Trigonal Cd2SbI from first principles

Cd2SbI was modelled from Cd2AsI (R-3m; itself made from GeTe by substitution) by replacing As by Sb.

PBE: plane-wave DFT (VASP), gave the structure
MACE-MPA-0: machine-learned potential, relaxed for itself

Computing times, on virtual CPUs of a shared server
Method | k-points | One run
PBE (VASP) | 11×11×11 | 2.2 min on 1 CPU
MACE-MPA-0 | n/a | under 1 s on 1 CPU
One run is the wall time to compute the 4-atom cell from scratch, at fixed geometry with those k-points, plus any analysis of its bands, orbitals and charges, which differs between methods.

A machine-learned potential finds that this structure, once disturbed, distorts and gains at least 23 meV per atom. The density of states is a broadened average over interpolated bands, and can be 20% or more from the value at the Fermi level itself. The formation energy's elemental references include the I2 molecule. The Fermi velocity is from interpolated bands, which at times puts it 10 to 20% too low.

data_Cd2SbI
_symmetry_space_group_name_H-M 'R-3m'
_symmetry_Int_Tables_number 166
_cell_length_a 4.402
_cell_length_b 4.402
_cell_length_c 22.162
_cell_angle_alpha 90
_cell_angle_beta 90
_cell_angle_gamma 120
loop_
_atom_site_label
_atom_site_fract_x
_atom_site_fract_y
_atom_site_fract_z
Sb1 0 0 0
Cd1 0 0 0.2642
I1 0 0 0.5

At 0 K, MACE-MPA-0 finds almost no stiffness against one strain.

Property | PBE | MACE-MPA-0
Formation energy (eV/atom) | −0.193 | −0.218
Volume per atom (Å³) | 30.99 | 31.22
Density of states at E_F (states/eV per atom) | 0.30 | n/a
Mean Fermi velocity (10⁵ m/s) | 6.9 | n/a

It has no band gap in PBE, and the states at the Fermi level are mainly Sb p and Cd s.